Crystal record: La3CoTiO8 (Cmcm)

The starting structure is that of La3PbVO8 (Cmcm), with V replaced by Co, and Pb replaced by Ti.

VASP relaxed the atoms and the lattice in PBE+U, with PBE PAW potentials (O, Ti_pv, Co, La), a 520 eV cutoff, Gaussian smearing of 0.05 eV, U = 3.32 eV on Co d and 4×4×3 k-points along the computed cell's own vectors. r2SCAN was run once at that geometry, with no U, from the same starting spins. The spins are collinear and spin–orbit coupling is left out, so no moment has an orbital part. An atom's moment is the part within a sphere round it, so the atoms' moments needn't add up to the cell's. In a test, such moments on V to Ni lay typically 0.2 to 0.4 μB from measured ordered moments. In a test, a search of spin orders like the one below ended with antiparallel spins for three in four known antiferromagnets, and with parallel ones for seven in eight ferromagnets.

Computing times, on virtual CPUs of a shared server
Method | k-points | Work | Runs | Total CPU time
PBE+U (VASP) | 4×4×3 | 1 cell of 26 atoms, relaxed | 17 | 21 h
r2SCAN (VASP) | 4×4×3 | 1 cell of 26 atoms, fixed geometry | 1 | 4.3 h
A total includes any relaxation, mostly from another method's geometry, and further runs for band edges, spin states, other properties or references, whose cells and meshes can differ.

A machine-learned potential finds that the relaxed structure, once disturbed, distorts and gains about 7 meV per atom or more. The PBE+U formation energy is against the pure elements, each relaxed by the same method but with no U on Co. It includes the fitted corrections of Wang et al. (2021) that the Materials Project uses: −0.687 eV for each O and −1.638 eV for each Co. In a test on known compounds, such values lay typically 0.05 eV per atom from measured enthalpies, and over 0.18 in one case of ten. It doesn't show whether the crystal is stable against other compounds.

The crystal is orthorhombic (Cmcm). Its 26-atom cell in JSON:
{"lattice_angstrom": [[3.0257, -8.5579, 0.0], [3.0257, 8.5579, 0.0], [0.0, 0.0, 7.3867]], "species": ["O", "O", "O", "O", "O", "O", "O", "O", "O", "O", "O", "O", "O", "O", "O", "O", "Ti", "Ti", "Co", "Co", "La", "La", "La", "La", "La", "La"], "fractional": [[0.7388, 0.2612, 0.0013], [0.2612, 0.7388, 0.5013], [0.2612, 0.7388, 0.9987], [0.7388, 0.2612, 0.4987], [0.2428, 0.2428, 0.0], [0.7572, 0.7572, 0.5], [0.7572, 0.7572, 0.0], [0.2428, 0.2428, 0.5], [0.8647, 0.595, 0.25], [0.1353, 0.405, 0.75], [0.595, 0.8647, 0.75], [0.405, 0.1353, 0.25], [0.389, 0.1138, 0.75], [0.611, 0.8862, 0.25], [0.1138, 0.389, 0.25], [0.8862, 0.611, 0.75], [0.702, 0.298, 0.25], [0.298, 0.702, 0.75], [0.7005, 0.2995, 0.75], [0.2995, 0.7005, 0.25], [0.4951, 0.5049, 0.25], [0.5049, 0.4951, 0.75], [0.1122, 0.8878, 0.999], [0.8878, 0.1122, 0.499], [0.8878, 0.1122, 0.001], [0.1122, 0.8878, 0.501]]}

Spin moments in μB, in the same order of atoms:
PBE+U: 0.15 0.15 0.15 0.15 0.01 0.01 0.01 0.01 0.01 0.01 0.01 0.01 0.21 0.21 0.21 0.21 0.04 0.04 2.98 2.98 0.00 0.00 0.02 0.02 0.02 0.02
r2SCAN: 0.17 0.17 0.17 0.17 0.01 0.01 0.01 0.01 0.01 0.01 0.01 0.01 0.23 0.23 0.23 0.23 0.04 0.04 2.93 2.93 0.00 0.00 0.02 0.02 0.02 0.02

Property | Method and value
Net spin moment of the 26-atom cell | PBE+U gives 8.00 μB, r2SCAN gives 8.00 μB
Formation energy | PBE+U gives −3.295 eV/atom
Volume | PBE+U gives 14.71 Å³ per atom

In PBE+U the state given has parallel spins, and a gap at the computed k-points. Its spins started with sizes of 0.6 μB on Ti and 4 μB on Co. The crystal was first relaxed from a start with parallel spins, and one other pattern of signs was then tried at that geometry. The first state is the one given. The other had antiparallel spins that cancel, and lay 2 meV per atom of Co above it. So small a difference leaves the true order open. The same was done from low starting moments on Co, which ended 9 meV per atom higher, with up to 1.9 μB on Co. The relaxation kept the symmetry of the atoms and their starting spins. Any distortions of under 0.02 Å were then averaged out.